Relaxed structures: RuWO5

Shear strain was applied to RuWO5 between [100] and [001]. The strain is the decrease of the right angle between them, in hundredths of a radian. Only the atoms relaxed in the strained cells.

RuWO5 (I4mm), +0.75% shear strain between [100] and [001], spin-polarized, relaxed in PBEsol:
{"group": "Cm", "cell": {"a": 10.072, "b": 5.212, "c": 5.212, "beta": 120.73}, "sites": [["O", "2a", 0.0037, 0, 0.0022], ["O", "4b", 0.2448, 0.2545, 0.9906], ["O", "4b", 0.2449, 0.2544, 0.4995], ["Ru", "2a", 0.2204, 0, 0.2211], ["W", "2a", 0.2965, 0.5, 0.7965]]}

RuWO5 (I4mm), +1.5% shear strain between [100] and [001], spin-polarized, relaxed in PBEsol:
{"group": "Cm", "cell": {"a": 10.038, "b": 5.212, "c": 5.212, "beta": 120.42}, "sites": [["O", "2a", 0.0037, 0, 0.9995], ["O", "4b", 0.2445, 0.2544, 0.4996], ["O", "4b", 0.2452, 0.2545, 0.9914], ["Ru", "2a", 0.2204, 0, 0.2219], ["W", "2a", 0.2965, 0.5, 0.7965]]}

RuWO5 (I4mm), +2.25% shear strain between [100] and [001], spin-polarized, relaxed in PBEsol:
{"group": "Cm", "cell": {"a": 10.005, "b": 5.212, "c": 5.212, "beta": 120.1}, "sites": [["O", "2a", 0.0037, 0, 0.9955], ["O", "4b", 0.2437, 0.2543, 0.4996], ["O", "4b", 0.246, 0.2546, 0.993], ["Ru", "2a", 0.2203, 0, 0.2228], ["W", "2a", 0.2965, 0.5, 0.7967]]}
